Computed properties of Ti8Ge (I4/mmm)

Ti8Ge was built from Ti8Sn (I4/mmm) by replacing Sn by Ge.

We optimised the atoms and lattice with plane-wave r2SCAN in VASP, keeping the symmetry. For comparison we relaxed it with PBEsol (GPAW) and the machine-learned potential PET-MAD-S 1.6.

Computing times, on virtual CPUs of a shared AMD EPYC server
Method | k-points | One run
r2SCAN (VASP) | 9×9×9 | not given
PBEsol (GPAW) | 9×9×9 | 5.6 min on 8 CPUs
PET-MAD-S 1.6 | n/a | under 1 s on 1 CPU
PBEsol+DMFT (w2dynamics) | 10×10×10 | not given
One run is the wall time to compute the 9-atom cell from scratch, at fixed geometry with those k-points, plus any analysis of its bands, orbitals and charges, which differs between methods. DMFT's k-points and times are for primitive cells, which can have fewer atoms, and one run covers its bands and all the iterations of its loop.

The density of states is a broadened average over interpolated bands, and can be 20% or more from the value at the Fermi level itself.

The crystal is tetragonal (I4/mmm). Its primitive cell in extended XYZ format, in Å:
9
Lattice="-4.373 4.373 1.9719 4.373 -4.373 1.9719 4.373 4.373 -1.9719" pbc="T T T"
Ti 2.939 2.939 0
Ti 1.434 1.434 1.972
Ti 1.434 -1.434 1.972
Ti -1.434 1.434 1.972
Ti 2.902 0 0
Ti 5.844 0 0
Ti 0 2.902 0
Ti 0 5.844 0
Ge 0 0 0

Property | Method and value
Formation energy (eV/atom) | r2SCAN gives −0.165, PBEsol gives −0.185, PET-MAD-S 1.6 gives −0.175
Volume per atom (Å³) | r2SCAN gives 16.76, PBEsol gives 16.14, PET-MAD-S 1.6 gives 16.73
Bulk modulus (GPa) | PET-MAD-S 1.6 gives 99
Density of states at E_F (states/eV per atom) | r2SCAN gives 1.13, PBEsol gives 1.19

It has no band gap in r2SCAN, and the states at the Fermi level are mainly Ti d. Dynamical mean-field theory (PBEsol+DMFT in w2dynamics; U = 3.7 eV and J = 0.57 eV on Ti d) describes the paramagnet at 600 K. Such results depend on U and J. The paramagnet is a Fermi liquid. It has a mass enhancement of 1.2 and no large unscreened d moment.

At 0 K, PET-MAD-S 1.6 finds no imaginary vibration in a supercell of 72 atoms.